Relaxed structures: MgLa2TiO6

In MgLa2TiO6, one La atom in 8 was replaced by Sc, Ce or Lu. All runs used one cell of 40 atoms, in which the atoms and the lattice relaxed.

Sc substituting for La in MgLa2TiO6 (P21/c), 1 in 8, relaxed in PBEsol:
40
Lattice="5.4775 5.5741 0.0014 -5.4737 5.5703 -0.0081 -5.4629 -0.0066 7.7882" pbc="T T T"
Mg -0.004 0.033 0.024
Ti -2.649 2.781 0.017
Ti 2.694 2.809 0.034
Mg -0.004 5.557 0.013
O -3.837 4.342 0.358
O 1.573 4.343 0.395
O 1.264 7.213 0.422
O 1.051 1.776 0.479
O -1.931 2.673 1.868
Sc 0.154 3.068 1.916
La -2.783 5.81 1.941
O -2.285 8.253 1.896
La 0.029 8.591 1.949
O -0.445 5.238 1.999
O -5.918 5.386 1.997
La 2.703 5.785 1.959
O -4.516 7.284 3.377
O 1.519 4.388 3.541
O 1.148 7.12 3.492
O -3.906 4.463 3.583
Mg -2.678 2.784 3.856
Ti -0.002 5.5 3.864
Ti -5.496 5.616 3.857
Mg -2.77 8.349 3.871
O -1.549 6.691 4.134
O -6.593 4.01 4.223
O -7.043 6.679 4.229
O -1.13 4.012 4.338
La -5.516 2.547 5.805
La -8.147 5.324 5.828
La -2.676 5.342 5.821
O 0.46 5.687 5.789
O -5.006 5.757 5.765
O -3.178 2.852 5.919
La -5.51 8.158 5.868
O -3.171 8.425 5.892
O -6.67 3.947 7.351
O -1.611 6.769 7.39
O -7.132 6.758 7.517
O -6.699 9.505 7.485

Sc substituting for La in MgLa2TiO6 (P21/c), 1 in 8, relaxed in r2SCAN:
40
Lattice="5.5101 5.59 0.0005 -5.5023 5.5822 -0.0062 -5.4954 -0.0078 7.8294" pbc="T T T"
Mg -0.007 0.033 0.027
Ti -2.66 2.786 0.02
Ti 2.71 2.815 0.034
Mg -0.002 5.569 0.015
O -3.867 4.344 0.347
O 1.566 4.339 0.389
O 1.281 7.22 0.415
O 1.066 1.769 0.476
O -1.953 2.695 1.878
Sc 0.16 3.078 1.923
O -2.315 8.292 1.909
O -0.429 5.262 2.01
O -5.934 5.398 2.008
La -2.796 5.806 1.953
La 2.728 5.782 1.966
La 0.023 8.592 1.961
O -4.53 7.291 3.405
O 1.169 7.131 3.522
O 1.513 4.388 3.565
O -3.933 4.461 3.612
Mg -2.689 2.789 3.879
Ti -0.001 5.517 3.885
Ti -5.526 5.63 3.876
Mg -2.784 8.372 3.89
O -1.55 6.719 4.143
O -6.641 4.028 4.235
O -7.073 6.7 4.243
O -1.144 4.031 4.345
La -5.542 2.57 5.834
O 0.449 5.693 5.822
O -5.048 5.763 5.799
La -8.196 5.352 5.86
La -2.696 5.374 5.855
La -5.531 8.196 5.899
O -3.171 8.43 5.918
O -3.183 2.843 5.952
O -6.714 3.961 7.403
O -1.611 6.793 7.442
O -6.749 9.539 7.533
O -7.158 6.781 7.575

Ce substituting for La in MgLa2TiO6 (P21/c), 1 in 8, spin-polarized, relaxed in PBEsol:
40
Lattice="5.5181 5.5826 -0.0022 -5.5129 5.5774 -0.0087 -5.5049 -0.0102 7.8101" pbc="T T T"
Mg -0.002 0.001 0.005
Ti -2.737 2.791 0
Ti 2.743 2.794 0.008
O -3.877 4.357 0.341
O 1.228 7.23 0.338
O 1.182 1.665 0.357
O 1.619 4.365 0.357
O -2.248 2.679 1.896
O -2.313 8.258 1.893
La 0.042 8.576 1.943
Ce 0.072 3.052 1.955
O -5.951 5.445 2.002
O -0.447 5.452 1.99
La -2.807 5.795 1.952
La 2.73 5.8 1.951
O 1.141 7.145 3.543
O -4.412 7.176 3.521
O -3.954 4.441 3.583
O 1.557 4.422 3.553
Mg -2.746 2.781 3.899
Ti -5.516 5.578 3.896
Ti 0.007 5.556 3.886
Mg -2.752 8.362 3.897
O -6.632 4 4.246
O -1.111 3.984 4.237
O -7.063 6.705 4.226
O -1.549 6.708 4.216
La -5.555 2.55 5.849
La -8.219 5.356 5.846
La -2.703 5.356 5.845
O -5.054 5.709 5.794
O 0.456 5.673 5.8
O -3.2 2.887 5.916
La -5.546 8.158 5.863
O -3.185 8.472 5.905
O -6.701 3.92 7.475
O -7.144 6.784 7.467
O -1.62 6.783 7.453
O -6.723 9.505 7.481
Mg -5.503 5.576 7.802

Lu substituting for La in MgLa2TiO6 (P21/c), 1 in 8, relaxed in PBEsol:
40
Lattice="5.4912 5.5862 -0.0009 -5.4851 5.5802 -0.0063 -5.4784 -0.008 7.7925" pbc="T T T"
Mg -0.002 0.02 0.015
Ti -2.68 2.786 0.027
Ti 2.716 2.796 0.017
Mg 0.003 5.588 0.005
O -3.852 4.349 0.349
O 1.109 1.726 0.418
O 1.576 4.344 0.404
O 1.253 7.229 0.393
O -2.062 2.676 1.88
Lu 0.148 3.121 1.921
La -2.802 5.814 1.945
O -2.29 8.255 1.895
La 0.032 8.601 1.949
O -5.927 5.402 1.999
O -0.459 5.358 1.995
La 2.718 5.806 1.956
O -4.473 7.242 3.438
O 1.508 4.39 3.509
O 1.146 7.135 3.514
O -3.925 4.458 3.586
Mg -2.702 2.786 3.869
Ti -0.001 5.547 3.874
Ti -5.498 5.616 3.87
Mg -2.762 8.365 3.881
O -6.609 4.009 4.236
O -7.054 6.689 4.229
O -1.549 6.707 4.171
O -1.117 4.006 4.284
La -5.532 2.553 5.83
La -8.16 5.331 5.838
La -2.684 5.347 5.825
O -5.022 5.749 5.778
O 0.462 5.685 5.783
O -3.188 2.88 5.912
La -5.514 8.173 5.855
O -3.173 8.465 5.894
O -6.669 3.937 7.415
O -1.617 6.781 7.403
O -7.134 6.779 7.487
O -6.71 9.519 7.478

Lu substituting for La in MgLa2TiO6 (P21/c), 1 in 8, relaxed in r2SCAN:
40
Lattice="5.5249 5.5987 -0.0016 -5.5148 5.5888 -0.0055 -5.5111 -0.0099 7.8321" pbc="T T T"
Mg -0.004 0.021 0.017
Ti -2.694 2.79 0.028
Ti 2.732 2.802 0.019
Mg 0.005 5.597 0.006
O -3.883 4.349 0.336
O 1.123 1.722 0.416
O 1.573 4.341 0.393
O 1.27 7.232 0.383
O -2.085 2.695 1.889
Lu 0.144 3.12 1.932
O -2.317 8.288 1.905
O -5.942 5.414 2.01
O -0.441 5.377 2.005
La -2.813 5.803 1.956
La 2.745 5.796 1.962
La 0.027 8.593 1.959
O 1.505 4.388 3.535
O 1.167 7.141 3.544
O -4.488 7.245 3.464
O -3.954 4.451 3.616
Mg -2.714 2.789 3.89
Ti -5.528 5.625 3.888
Ti 0 5.559 3.894
Mg -2.777 8.381 3.897
O -6.66 4.025 4.245
O -7.082 6.708 4.242
O -1.547 6.732 4.181
O -1.129 4.02 4.285
O -5.065 5.747 5.809
O 0.45 5.684 5.814
La -5.557 2.578 5.86
O -3.19 2.869 5.944
La -8.212 5.359 5.867
La -2.705 5.378 5.858
La -5.537 8.207 5.883
O -3.172 8.465 5.92
O -6.714 3.949 7.468
O -7.162 6.798 7.543
O -1.616 6.801 7.455
O -6.76 9.547 7.525
